Relaxed structures: Ge4STe3

In Ge4STe3, every Ge atom was replaced by Sn or Pb. Each began in the structure of Ge4STe3, and the atoms and the lattice relaxed within its symmetry.

Ge4STe3 (R3m), relaxed in PBEsol (GPAW):
{"group": "R3m", "cell": {"a": 8.177, "c": 10.35}, "sites": [["Ge", "3a", 0, 0, 0.0029], ["Ge", "9b", 0.1846, 0.3691, 0.3294], ["S", "3a", 0, 0, 0.5375], ["Te", "9b", 0.1683, 0.3367, 0.8518]]}

Sn4STe3 (R3m), relaxed in r2SCAN (VASP):
{"group": "R3m", "cell": {"a": 8.848, "c": 11.338}, "sites": [["S", "3a", 0, 0, 0.5483], ["Sn", "3a", 0, 0, 0.0156], ["Sn", "9b", 0.1842, 0.3684, 0.3348], ["Te", "9b", 0.1667, 0.3334, 0.8385]]}

Pb4STe3 (R3m), relaxed in PBEsol (GPAW):
{"group": "R3m", "cell": {"a": 8.978, "c": 11.127}, "sites": [["Pb", "3a", 0, 0, 0.0123], ["Pb", "9b", 0.1826, 0.3653, 0.3308], ["S", "3a", 0, 0, 0.5299], ["Te", "9b", 0.1671, 0.3341, 0.8498]]}

Pb4STe3 (R3m), relaxed in r2SCAN (VASP):
{"group": "R3m", "cell": {"a": 9.12, "c": 11.369}, "sites": [["Pb", "3a", 0, 0, 0.0123], ["Pb", "9b", 0.1832, 0.3663, 0.33], ["S", "3a", 0, 0, 0.5352], ["Te", "9b", 0.0001, 0.5, 0.5155]]}

Sn4STe3 (R3m), held on the lattice of Ge4STe3, relaxed in PBEsol (GPAW):
{"group": "R3m", "cell": {"a": 8.177, "c": 10.35}, "sites": [["S", "3a", 0, 0, 0.517], ["Sn", "3a", 0, 0, 0.0137], ["Sn", "9b", 0.1754, 0.3507, 0.3368], ["Te", "9b", 0.1667, 0.3334, 0.8477]]}

Sn4STe3 (R3m), held on the lattice of Ge4STe3, relaxed in r2SCAN (VASP):
{"group": "R3m", "cell": {"a": 8.212, "c": 10.899}, "sites": [["S", "3a", 0, 0, 0.5369], ["Sn", "3a", 0, 0, 0.0101], ["Sn", "9b", 0.1747, 0.3493, 0.3352], ["Te", "9b", 0.1669, 0.3338, 0.8438]]}
